Relaxed structures: Co2ZnSi

Films of Co2ZnSi with (110) faces were cut to different thicknesses. Each has the bulk's composition, and bare surfaces. Indices refer to the conventional cell of the ordered crystal (Fm-3m). The in-plane lattice was held at the bulk's, and all atoms relaxed.

Co2ZnSi (Fm-3m), relaxed in vdW-DF-cx (SIESTA):
{"group": "Fm-3m", "cell": {"a": 5.597}, "sites": [["Co", "8c", 0.25, 0.25, 0.25], ["Si", "4b", 0, 0, 0.5], ["Zn", "4a", 0, 0, 0]]}

The (110) surface of Co2ZnSi (Fm-3m), 3.9 Å film, relaxed in r2SCAN (VASP):
8
Lattice="3.9314 0 0 0 5.5599 0 0 0 14.9642" pbc="T T F"
Zn 1.966 2.78 6.151
Si 1.966 0 6.556
Co 0 1.299 6.633
Co 0 4.261 6.633
Co 1.966 1.481 8.331
Co 1.966 4.079 8.331
Si 0 2.78 8.408
Zn 0 0 8.813

The (110) surface of Co2ZnSi (Fm-3m), 3.9 Å film, relaxed in PBEsol (VASP):
8
Lattice="3.9274 0 0 0 5.5542 0 0 0 14.9642" pbc="T T F"
Zn 1.964 2.777 6.147
Si 1.964 0 6.549
Co 0 1.293 6.641
Co 0 4.261 6.641
Co 1.964 1.484 8.323
Co 1.964 4.07 8.323
Si 0 2.777 8.415
Zn 0 0 8.817

The (110) surface of Co2ZnSi (Fm-3m), 3.9 Å film, relaxed in vdW-DF-cx (SIESTA):
8
Lattice="3.9581 0 0 0 5.5976 0 0 0 14.9642" pbc="T T F"
Zn 1.979 2.799 6.123
Si 1.979 0 6.524
Co 0 1.306 6.637
Co 0 4.291 6.637
Co 1.979 1.493 8.328
Co 1.979 4.105 8.328
Si 0 2.799 8.441
Zn 0 0 8.841

The (110) surface of Co2ZnSi (Fm-3m), 5.9 Å film, relaxed in r2SCAN (VASP):
12
Lattice="3.9314 0 0 0 5.5599 0 0 0 16.9285" pbc="T T F"
Zn 1.966 2.78 6.139
Si 1.966 0 6.558
Co 0 1.375 6.589
Co 0 4.185 6.589
Zn 0 0 8.464
Co 1.966 1.456 8.464
Si 0 2.78 8.464
Co 1.966 4.103 8.464
Co 0 1.375 10.34
Co 0 4.185 10.34
Si 1.966 0 10.37
Zn 1.966 2.78 10.789

The (110) surface of Co2ZnSi (Fm-3m), 5.9 Å film, relaxed in PBEsol (VASP):
12
Lattice="3.9274 0 0 0 5.5542 0 0 0 16.9285" pbc="T T F"
Zn 1.964 2.777 6.142
Si 1.964 0 6.565
Co 0 1.374 6.59
Co 0 4.18 6.59
Zn 0 0 8.464
Co 1.964 1.456 8.464
Si 0 2.777 8.464
Co 1.964 4.098 8.464
Co 0 1.374 10.339
Co 0 4.18 10.339
Si 1.964 0 10.363
Zn 1.964 2.777 10.786

The (110) surface of Co2ZnSi (Fm-3m), 5.9 Å film, relaxed in vdW-DF-cx (SIESTA):
12
Lattice="3.9581 0 0 0 5.5976 0 0 0 16.9285" pbc="T T F"
Zn 1.979 2.799 6.132
Si 1.979 0 6.534
Co 0 1.386 6.577
Co 0 4.212 6.577
Zn 0 0 8.464
Co 1.979 1.465 8.464
Si 0 2.799 8.464
Co 1.979 4.132 8.464
Si 1.979 0 10.394
Co 0 1.386 10.352
Co 0 4.212 10.352
Zn 1.979 2.799 10.796

The (110) surface of Co2ZnSi (Fm-3m), 7.9 Å film, relaxed in r2SCAN (VASP):
16
Lattice="3.9314 0 0 0 5.5599 0 0 0 18.8927" pbc="T T F"
Zn 1.966 2.78 6.123
Si 1.966 0 6.506
Co 0 1.36 6.598
Co 0 4.2 6.598
Co 1.966 1.407 8.448
Si 0 2.78 8.433
Co 1.966 4.153 8.448
Zn 0 0 8.514
Co 0 1.373 10.444
Zn 1.966 2.78 10.378
Co 0 4.187 10.444
Si 1.966 0 10.459
Co 1.966 1.42 12.295
Co 1.966 4.14 12.295
Si 0 2.78 12.387
Zn 0 0 12.77

The (110) surface of Co2ZnSi (Fm-3m), 7.9 Å film, relaxed in PBEsol (VASP):
16
Lattice="3.9274 0 0 0 5.5542 0 0 0 18.8927" pbc="T T F"
Zn 1.964 2.777 6.134
Si 1.964 0 6.508
Co 0 1.362 6.604
Co 0 4.193 6.604
Co 1.964 1.406 8.444
Si 0 2.777 8.447
Co 1.964 4.148 8.444
Zn 0 0 8.517
Si 1.964 0 10.445
Co 0 1.371 10.449
Zn 1.964 2.777 10.375
Co 0 4.183 10.449
Co 1.964 1.415 12.289
Co 1.964 4.139 12.289
Si 0 2.777 12.385
Zn 0 0 12.759

The (110) surface of Co2ZnSi (Fm-3m), 7.9 Å film, relaxed in vdW-DF-cx (SIESTA):
16
Lattice="3.9581 0 0 0 5.5976 0 0 0 18.8927" pbc="T T F"
Zn 1.979 2.799 6.113
Si 1.979 0 6.469
Co 0 1.372 6.582
Co 0 4.225 6.582
Co 1.979 1.417 8.438
Si 0 2.799 8.441
Co 1.979 4.181 8.438
Zn 0 0 8.511
Zn 1.979 2.799 10.382
Si 1.979 0 10.451
Co 0 1.382 10.455
Co 0 4.216 10.455
Co 1.979 1.426 12.31
Co 1.979 4.171 12.31
Si 0 2.799 12.424
Zn 0 0 12.78
